Relaxed structures: Ni3Si

In Ni3Si, every Ni atom was replaced by Co, Pd, Pt or Au. Each began in the structure of Ni3Si, and the atoms and the lattice relaxed within its symmetry.

Ni3Si (Pm-3m), relaxed in SG4 (VASP):
{"group": "Pm-3m", "cell": {"a": 3.463}, "sites": [["Ni", "3c", 0, 0.5, 0.5], ["Si", "1a", 0, 0, 0]]}

Ni3Si (Pm-3m), relaxed in rev-vdW-DF2 (VASP):
{"group": "Pm-3m", "cell": {"a": 3.488}, "sites": [["Ni", "3c", 0, 0.5, 0.5], ["Si", "1a", 0, 0, 0]]}

Co3Si (Pm-3m), spin-polarized, relaxed in r2SCAN (our DFT code):
{"group": "Pm-3m", "cell": {"a": 3.517}, "sites": [["Co", "3c", 0, 0.5, 0.5], ["Si", "1a", 0, 0, 0]]}

Co3Si (Pm-3m), spin-polarized, relaxed in PBEsol (our DFT code):
{"group": "Pm-3m", "cell": {"a": 3.437}, "sites": [["Co", "3c", 0, 0.5, 0.5], ["Si", "1a", 0, 0, 0]]}

Co3Si (Pm-3m), spin-polarized, relaxed in rev-vdW-DF2 (VASP):
{"group": "Pm-3m", "cell": {"a": 3.457}, "sites": [["Co", "3c", 0, 0.5, 0.5], ["Si", "1a", 0, 0, 0]]}

Co3Si (Pm-3m), spin-polarized, relaxed in SCAN (VASP):
{"group": "Pm-3m", "cell": {"a": 3.527}, "sites": [["Co", "3c", 0, 0.5, 0.5], ["Si", "1a", 0, 0, 0]]}

Co3Si (Pm-3m), spin-polarized, relaxed in HSE06 (our DFT code):
{"group": "Pm-3m", "cell": {"a": 3.588}, "sites": [["Co", "3c", 0, 0.5, 0.5], ["Si", "1a", 0, 0, 0]]}

Pd3Si (Pm-3m), unstable to distortion according to a learned potential, relaxed in PBEsol (our DFT code):
{"group": "Pm-3m", "cell": {"a": 3.818}, "sites": [["Pd", "3c", 0, 0.5, 0.5], ["Si", "1a", 0, 0, 0]]}

Pd3Si (Pm-3m), unstable to distortion according to a learned potential, relaxed in SG4 (VASP):
{"group": "Pm-3m", "cell": {"a": 3.814}, "sites": [["Pd", "3c", 0, 0.5, 0.5], ["Si", "1a", 0, 0, 0]]}

Pd3Si (Pm-3m), unstable to distortion according to a learned potential, relaxed in rev-vdW-DF2 (VASP):
{"group": "Pm-3m", "cell": {"a": 3.851}, "sites": [["Pd", "3c", 0, 0.5, 0.5], ["Si", "1a", 0, 0, 0]]}

Pd3Si (Pm-3m), unstable to distortion according to a learned potential, relaxed in SCAN (VASP):
{"group": "Pm-3m", "cell": {"a": 3.822}, "sites": [["Pd", "3c", 0, 0.5, 0.5], ["Si", "1a", 0, 0, 0]]}

Pd3Si (Pm-3m), unstable to distortion according to a learned potential, relaxed in HSE06 (our DFT code):
{"group": "Pm-3m", "cell": {"a": 3.835}, "sites": [["Pd", "3c", 0, 0.5, 0.5], ["Si", "1a", 0, 0, 0]]}

Pt3Si (Pm-3m), unstable to distortion according to a learned potential, relaxed in r2SCAN (our DFT code):
{"group": "Pm-3m", "cell": {"a": 3.88}, "sites": [["Pt", "3c", 0, 0.5, 0.5], ["Si", "1a", 0, 0, 0]]}

Pt3Si (Pm-3m), unstable to distortion according to a learned potential, relaxed in PBEsol (our DFT code):
{"group": "Pm-3m", "cell": {"a": 3.865}, "sites": [["Pt", "3c", 0, 0.5, 0.5], ["Si", "1a", 0, 0, 0]]}

Pt3Si (Pm-3m), unstable to distortion according to a learned potential, relaxed in rev-vdW-DF2 (VASP):
{"group": "Pm-3m", "cell": {"a": 3.897}, "sites": [["Pt", "3c", 0, 0.5, 0.5], ["Si", "1a", 0, 0, 0]]}

Pt3Si (Pm-3m), unstable to distortion according to a learned potential, relaxed in SCAN (VASP):
{"group": "Pm-3m", "cell": {"a": 3.835}, "sites": [["Pt", "3c", 0, 0.5, 0.5], ["Si", "1a", 0, 0, 0]]}

Pt3Si (Pm-3m), unstable to distortion according to a learned potential, relaxed in HSE06 (our DFT code):
{"group": "Pm-3m", "cell": {"a": 3.87}, "sites": [["Pt", "3c", 0, 0.5, 0.5], ["Si", "1a", 0, 0, 0]]}

Au3Si (Pm-3m), unstable to distortion according to a learned potential, relaxed in r2SCAN (our DFT code):
{"group": "Pm-3m", "cell": {"a": 4.09}, "sites": [["Au", "3c", 0, 0.5, 0.5], ["Si", "1a", 0, 0, 0]]}

Au3Si (Pm-3m), unstable to distortion according to a learned potential, relaxed in PBEsol (our DFT code):
{"group": "Pm-3m", "cell": {"a": 4.055}, "sites": [["Au", "3c", 0, 0.5, 0.5], ["Si", "1a", 0, 0, 0]]}

Au3Si (Pm-3m), unstable to distortion according to a learned potential, relaxed in rev-vdW-DF2 (VASP):
{"group": "Pm-3m", "cell": {"a": 4.101}, "sites": [["Au", "3c", 0, 0.5, 0.5], ["Si", "1a", 0, 0, 0]]}

Au3Si (Pm-3m), unstable to distortion according to a learned potential, relaxed in SCAN (VASP):
{"group": "Pm-3m", "cell": {"a": 4.043}, "sites": [["Au", "3c", 0, 0.5, 0.5], ["Si", "1a", 0, 0, 0]]}

Au3Si (Pm-3m), unstable to distortion according to a learned potential, relaxed in HSE06 (our DFT code):
{"group": "Pm-3m", "cell": {"a": 4.083}, "sites": [["Au", "3c", 0, 0.5, 0.5], ["Si", "1a", 0, 0, 0]]}

Pd3Si (Pm-3m), held on the lattice of Ni3Si, relaxed in r2SCAN (our DFT code):
{"group": "Pm-3m", "cell": {"a": 3.465}, "sites": [["Pd", "3c", 0, 0.5, 0.5], ["Si", "1a", 0, 0, 0]]}

Pd3Si (Pm-3m), held on the lattice of Ni3Si, relaxed in PBEsol (our DFT code):
{"group": "Pm-3m", "cell": {"a": 3.461}, "sites": [["Pd", "3c", 0, 0.5, 0.5], ["Si", "1a", 0, 0, 0]]}

Pd3Si (Pm-3m), held on the lattice of Ni3Si, relaxed in rev-vdW-DF2 (VASP):
{"group": "Pm-3m", "cell": {"a": 3.488}, "sites": [["Pd", "3c", 0, 0.5, 0.5], ["Si", "1a", 0, 0, 0]]}

Pd3Si (Pm-3m), held on the lattice of Ni3Si, relaxed in SCAN (VASP):
{"group": "Pm-3m", "cell": {"a": 3.449}, "sites": [["Pd", "3c", 0, 0.5, 0.5], ["Si", "1a", 0, 0, 0]]}

Pd3Si (Pm-3m), held on the lattice of Ni3Si, relaxed in HSE06 (our DFT code):
{"group": "Pm-3m", "cell": {"a": 3.461}, "sites": [["Pd", "3c", 0, 0.5, 0.5], ["Si", "1a", 0, 0, 0]]}
